Relaxed structures: Hf2N2Se

Films of Hf2N2Se with (11-20) faces were cut to different thicknesses. Each has the bulk's composition, and bare surfaces. Indices refer to the conventional cell of the ordered crystal (P63/mmc). The in-plane lattice was held at the bulk's, and all atoms relaxed.

Hf2N2Se (P63/mmc), relaxed in r2SCAN+D3(BJ)-ATM:
{"group": "P6_3/mmc", "cell": {"a": 3.608, "c": 13.146}, "sites": [["Hf", "4f", "1/3", "2/3", 0.0983], ["N", "4f", "1/3", "2/3", 0.566], ["Se", "2b", 0, 0, 0.25]]}

The (11-20) surface of Hf2N2Se (P63/mmc), 3.6 Å film, relaxed in HSE06:
20
Lattice="13.1738 0 0 0 6.2589 0 0 0 14.7985" pbc="T T F"
Se 9.88 2.452 5.9
Se 3.293 3.807 5.9
N 0.81 1.09 6.462
N 5.777 1.09 6.462
N 7.397 5.169 6.462
N 12.364 5.169 6.462
Hf 7.816 0.918 6.715
Hf 11.944 0.918 6.715
Hf 1.229 5.341 6.715
Hf 5.357 5.341 6.715
Hf 1.229 2.211 8.083
Hf 5.357 2.211 8.083
Hf 7.816 4.048 8.083
Hf 11.944 4.048 8.083
N 7.397 2.04 8.336
N 12.364 2.04 8.336
N 0.81 4.219 8.336
N 5.777 4.219 8.336
Se 3.293 0.678 8.899
Se 9.88 5.581 8.899

The (11-20) surface of Hf2N2Se (P63/mmc), 3.6 Å film, relaxed in PBEsol:
20
Lattice="13.0708 0 0 0 6.2296 0 0 0 14.7985" pbc="T T F"
Se 9.803 2.539 6.03
Se 3.268 3.691 6.03
N 0.79 1.099 6.44
N 5.746 1.099 6.44
N 7.325 5.13 6.44
N 12.281 5.13 6.44
Hf 7.775 0.906 6.746
Hf 11.831 0.906 6.746
Hf 1.24 5.324 6.746
Hf 5.296 5.324 6.746
Hf 1.24 2.209 8.053
Hf 5.296 2.209 8.053
Hf 7.775 4.02 8.053
Hf 11.831 4.02 8.053
N 7.325 2.015 8.358
N 12.281 2.015 8.358
N 0.79 4.214 8.358
N 5.746 4.214 8.358
Se 3.268 0.576 8.768
Se 9.803 5.653 8.768

The (11-20) surface of Hf2N2Se (P63/mmc), 3.6 Å film, relaxed in r2SCAN:
20
Lattice="13.1874 0 0 0 6.2624 0 0 0 14.7985" pbc="T T F"
Se 9.891 2.452 5.922
Se 3.297 3.81 5.922
N 0.808 1.095 6.456
N 5.786 1.095 6.456
N 7.401 5.167 6.456
N 12.38 5.167 6.456
Hf 7.827 0.916 6.72
Hf 11.954 0.916 6.72
Hf 1.233 5.347 6.72
Hf 5.361 5.347 6.72
Hf 1.233 2.216 8.078
Hf 5.361 2.216 8.078
Hf 7.827 4.047 8.078
Hf 11.954 4.047 8.078
N 7.401 2.036 8.342
N 12.38 2.036 8.342
N 0.808 4.226 8.342
N 5.786 4.226 8.342
Se 3.297 0.679 8.877
Se 9.891 5.583 8.877

The (11-20) surface of Hf2N2Se (P63/mmc), 5.4 Å film, relaxed in HSE06:
30
Lattice="13.1738 0 0 0 6.2589 0 0 0 16.5971" pbc="T T F"
Se 9.88 1.848 5.148
Se 3.293 4.411 5.148
N 0.772 1.091 6.542
N 5.815 1.091 6.542
N 7.359 5.168 6.542
N 12.402 5.168 6.542
Hf 7.877 0.877 6.556
Hf 11.884 0.877 6.556
Hf 1.29 5.382 6.556
Hf 5.297 5.382 6.556
Se 3.293 0.281 8.299
Hf 1.125 2.063 8.299
Hf 5.462 2.063 8.299
N 7.654 2.091 8.299
N 12.107 2.091 8.299
N 1.067 4.168 8.299
N 5.52 4.168 8.299
Hf 7.712 4.196 8.299
Hf 12.049 4.196 8.299
Se 9.88 5.978 8.299
Hf 7.877 0.877 10.041
Hf 11.884 0.877 10.041
Hf 1.29 5.382 10.041
Hf 5.297 5.382 10.041
N 0.772 1.091 10.055
N 5.815 1.091 10.055
N 7.359 5.168 10.055
N 12.402 5.168 10.055
Se 9.88 1.848 11.449
Se 3.293 4.411 11.449

The (11-20) surface of Hf2N2Se (P63/mmc), 5.4 Å film, relaxed in PBEsol:
30
Lattice="13.0708 0 0 0 6.2296 0 0 0 16.5971" pbc="T T F"
Se 9.803 1.891 5.194
Se 3.268 4.339 5.194
N 0.778 1.09 6.541
N 5.757 1.09 6.541
N 7.314 5.139 6.541
N 12.293 5.139 6.541
Hf 7.819 0.879 6.57
Hf 11.787 0.879 6.57
Hf 1.284 5.35 6.57
Hf 5.252 5.35 6.57
Se 3.268 0.252 8.299
Hf 1.131 2.056 8.299
Hf 5.404 2.056 8.299
N 7.588 2.08 8.299
N 12.018 2.08 8.299
N 1.053 4.149 8.299
N 5.483 4.149 8.299
Hf 7.666 4.174 8.299
Hf 11.94 4.174 8.299
Se 9.803 5.977 8.299
Hf 7.819 0.879 10.027
Hf 11.787 0.879 10.027
Hf 1.284 5.35 10.027
Hf 5.252 5.35 10.027
N 0.778 1.09 10.056
N 5.757 1.09 10.056
N 7.314 5.139 10.056
N 12.293 5.139 10.056
Se 9.803 1.891 11.403
Se 3.268 4.339 11.403

The (11-20) surface of Hf2N2Se (P63/mmc), 5.4 Å film, relaxed in r2SCAN:
30
Lattice="13.1874 0 0 0 6.2624 0 0 0 16.5971" pbc="T T F"
Se 9.891 1.86 5.167
Se 3.297 4.402 5.167
N 0.772 1.094 6.542
N 5.822 1.094 6.542
N 7.365 5.169 6.542
N 12.416 5.169 6.542
Hf 7.887 0.877 6.559
Hf 11.895 0.877 6.559
Hf 1.293 5.385 6.559
Hf 5.301 5.385 6.559
Se 3.297 0.289 8.299
Hf 1.13 2.068 8.299
Hf 5.464 2.068 8.299
N 7.663 2.092 8.299
N 12.118 2.092 8.299
N 1.07 4.171 8.299
N 5.524 4.171 8.299
Hf 7.723 4.194 8.299
Hf 12.058 4.194 8.299
Se 9.891 5.973 8.299
Hf 7.887 0.877 10.038
Hf 11.895 0.877 10.038
Hf 1.293 5.385 10.038
Hf 5.301 5.385 10.038
N 0.772 1.094 10.055
N 5.822 1.094 10.055
N 7.365 5.169 10.055
N 12.416 5.169 10.055
Se 9.891 1.86 11.43
Se 3.297 4.402 11.43

The (11-20) surface of Hf2N2Se (P63/mmc), 7.2 Å film, relaxed in HSE06:
40
Lattice="13.1738 0 0 0 6.2589 0 0 0 18.3956" pbc="T T F"
Se 9.88 2.179 5.418
Se 3.293 4.08 5.418
N 0.819 1.068 6.535
N 5.768 1.068 6.535
N 7.406 5.191 6.535
N 12.355 5.191 6.535
Hf 7.848 0.92 6.601
Hf 11.913 0.92 6.601
Hf 1.261 5.339 6.601
Hf 5.326 5.339 6.601
Se 3.293 0.102 8.322
Hf 1.24 2.082 8.252
Hf 5.347 2.082 8.252
N 7.498 2.082 8.321
N 12.263 2.082 8.321
N 0.911 4.177 8.321
N 5.676 4.177 8.321
Hf 7.827 4.176 8.252
Hf 11.934 4.176 8.252
Se 9.88 6.157 8.322
N 0.911 1.047 10.074
N 5.676 1.047 10.074
Hf 7.827 1.047 10.144
Hf 11.934 1.047 10.144
Se 9.88 3.027 10.074
Se 3.293 3.232 10.074
Hf 1.24 5.212 10.144
Hf 5.347 5.212 10.144
N 7.498 5.212 10.074
N 12.263 5.212 10.074
Hf 1.261 2.21 11.795
Hf 5.326 2.21 11.795
Hf 7.848 4.049 11.795
Hf 11.913 4.049 11.795
N 7.406 2.061 11.86
N 12.355 2.061 11.86
N 0.819 4.198 11.86
N 5.768 4.198 11.86
Se 3.293 0.951 12.978
Se 9.88 5.308 12.978

The (11-20) surface of Hf2N2Se (P63/mmc), 7.2 Å film, relaxed in PBEsol:
40
Lattice="13.0708 0 0 0 6.2296 0 0 0 18.3956" pbc="T T F"
Se 9.803 2.299 5.559
Se 3.268 3.93 5.559
N 0.821 1.066 6.537
N 5.714 1.066 6.537
N 7.357 5.164 6.537
N 12.25 5.164 6.537
Hf 7.787 0.928 6.625
Hf 11.819 0.928 6.625
Hf 1.252 5.301 6.625
Hf 5.284 5.301 6.625
Se 3.268 0.097 8.329
Hf 1.249 2.08 8.251
Hf 5.286 2.08 8.251
N 7.44 2.068 8.334
N 12.167 2.068 8.334
Hf 7.785 4.15 8.251
Hf 11.821 4.15 8.251
N 0.904 4.162 8.334
N 5.631 4.162 8.334
Se 9.803 6.133 8.329
N 0.904 1.047 10.062
N 5.631 1.047 10.062
Hf 7.785 1.035 10.145
Hf 11.821 1.035 10.145
Se 9.803 3.018 10.067
Se 3.268 3.211 10.067
Hf 1.249 5.194 10.145
Hf 5.286 5.194 10.145
N 7.44 5.183 10.062
N 12.167 5.183 10.062
Hf 1.252 2.187 11.77
Hf 5.284 2.187 11.77
Hf 7.787 4.043 11.77
Hf 11.819 4.043 11.77
N 7.357 2.049 11.858
N 12.25 2.049 11.858
N 0.821 4.181 11.858
N 5.714 4.181 11.858
Se 3.268 0.815 12.836
Se 9.803 5.414 12.836

The (11-20) surface of Hf2N2Se (P63/mmc), 7.2 Å film, relaxed in r2SCAN:
40
Lattice="13.1874 0 0 0 6.2624 0 0 0 18.3956" pbc="T T F"
Se 9.891 2.191 5.44
Se 3.297 4.071 5.44
N 0.819 1.071 6.534
N 5.775 1.071 6.534
N 7.413 5.192 6.534
N 12.369 5.192 6.534
Hf 7.857 0.921 6.605
Hf 11.924 0.921 6.605
Hf 1.264 5.341 6.605
Hf 5.33 5.341 6.605
Se 3.297 0.108 8.319
Hf 1.243 2.086 8.25
Hf 5.35 2.086 8.25
N 7.505 2.082 8.323
N 12.276 2.082 8.323
N 0.911 4.18 8.323
N 5.682 4.18 8.323
Hf 7.837 4.177 8.25
Hf 11.944 4.177 8.25
Se 9.891 6.154 8.319
N 0.911 1.049 10.072
N 5.682 1.049 10.072
Hf 7.837 1.046 10.145
Hf 11.944 1.046 10.145
Se 9.891 3.023 10.077
Se 3.297 3.239 10.077
Hf 1.243 5.217 10.145
Hf 5.35 5.217 10.145
N 7.505 5.214 10.072
N 12.276 5.214 10.072
Hf 1.264 2.21 11.791
Hf 5.33 2.21 11.791
Hf 7.857 4.052 11.791
Hf 11.924 4.052 11.791
N 7.413 2.061 11.862
N 12.369 2.061 11.862
N 0.819 4.202 11.862
N 5.775 4.202 11.862
Se 3.297 0.94 12.956
Se 9.891 5.323 12.956

The (11-20) surface of Hf2N2Se (P63/mmc), 7.2 Å film, relaxed in r2SCAN+D3(BJ)-ATM:
40
Lattice="13.1492 0 0 0 6.2534 0 0 0 18.3956" pbc="T T F"
Se 9.862 2.246 5.49
Se 3.287 4.008 5.49
N 0.82 1.069 6.534
N 5.755 1.069 6.534
N 7.394 5.184 6.534
N 12.329 5.184 6.534
Hf 7.833 0.925 6.61
Hf 11.89 0.925 6.61
Hf 1.259 5.328 6.61
Hf 5.316 5.328 6.61
Hf 1.247 2.085 8.249
Hf 5.328 2.085 8.249
Hf 7.821 4.168 8.249
Hf 11.902 4.168 8.249
Se 3.287 0.107 8.321
N 7.483 2.078 8.326
N 12.241 2.078 8.326
N 0.908 4.176 8.326
N 5.667 4.176 8.326
Se 9.862 6.146 8.321
N 0.908 1.049 10.069
N 5.667 1.049 10.069
Hf 7.821 1.042 10.146
Hf 11.902 1.042 10.146
Se 9.862 3.02 10.074
Se 3.287 3.234 10.074
Hf 1.247 5.212 10.146
Hf 5.328 5.212 10.146
N 7.483 5.205 10.069
N 12.241 5.205 10.069
Hf 1.259 2.202 11.786
Hf 5.316 2.202 11.786
Hf 7.833 4.052 11.786
Hf 11.89 4.052 11.786
N 7.394 2.057 11.862
N 12.329 2.057 11.862
N 0.82 4.196 11.862
N 5.755 4.196 11.862
Se 3.287 0.881 12.905
Se 9.862 5.372 12.905
